Orthorhombic TiNb2RuN2 from first principles

This crystal was built from TiMo2RuN2 (Imm2; itself made from Ti2N by substitution) by replacing Mo by Nb.

Method
We optimised the atoms and lattice with plane-wave r2SCAN in our DFT code, keeping the symmetry. For comparison we relaxed it with the hybrid HSE06 (our DFT code).

Computing times, on virtual CPUs of a shared Intel Xeon server
Method | k-points | One run
r2SCAN (our DFT code) | 12×12×12 | 2.4 min on 2 CPUs
MS-PBEl (VASP) | 12×12×12 | not given
r2SCAN+SOC (our DFT code) | 12×12×12 | 2.5 min on 6 CPUs
HSE06 (our DFT code) | 10×10×10 | 89 s on 8 CPUs
HISS (our DFT code) | 10×10×10 | 79 s on 8 CPUs
One run is the wall time to compute the 6-atom cell from scratch, at fixed geometry with those k-points, plus any analysis of its bands, orbitals and charges, which differs between methods.

The plasma energy is the unscreened one, from the bands' slopes on the Fermi surface, which was sampled on a fine grid of its own, and not on the k-mesh. It is not the plasmon's energy, which is shifted by transitions between bands. Among metals that have been measured, Drude fits to optical data mostly come within 10% of such values for simple and noble metals. They are up to about 40% lower for transition metals and their compounds, and lower still for strongly correlated ones. The mean over directions is a root mean square. The resistivity is only the part that phonons cause in a perfect, ordered crystal, by the Boltzmann equation with harmonic phonons and no thermal expansion. In tests, half of 74 compounds measured 1.1 to 2 times r2SCAN's value, or 1.2 to 2.1 times PBEsol's, in part from their defects. A quarter measured more, carbides often several times as much, and a few about a third less than was computed. The mean over directions is the inverse of the mean conductivity, and is near a polycrystal's value. HSE06 tends to make a metal's bands too wide and its moments too large, so a GGA is often nearer to measurement.

Structure
data_TiNb2RuN2
_symmetry_space_group_name_H-M 'Imm2'
_symmetry_Int_Tables_number 44
_cell_length_a 4.255
_cell_length_b 4.305
_cell_length_c 8.119
_cell_angle_alpha 90
_cell_angle_beta 90
_cell_angle_gamma 90
loop_
_atom_site_label
_atom_site_fract_x
_atom_site_fract_y
_atom_site_fract_z
N1 0 0.5 0.2574
N2 0 0 0.9915
Ti1 0 0 0.7382
Nb1 0 0 0.2506
Nb2 0.5 0 0.4895
Ru1 0.5 0 0.0228

Properties
Property | r2SCAN | HSE06
Formation energy (eV/atom) | −0.842 | −0.839
Volume per atom (Å³) | 12.39 | 12.17
Resistivity from phonons at 300 K (mean over directions), in μΩ cm | 59.5 | n/a
Drude plasma energy (mean over directions), in eV | 2.78 | n/a

It has no band gap in r2SCAN, and the states at the Fermi level are mainly Nb d and Ru d. It has none in HSE06 or HISS either.

Stability
At 0 K, r2SCAN finds no imaginary vibration in a supercell of 384 atoms.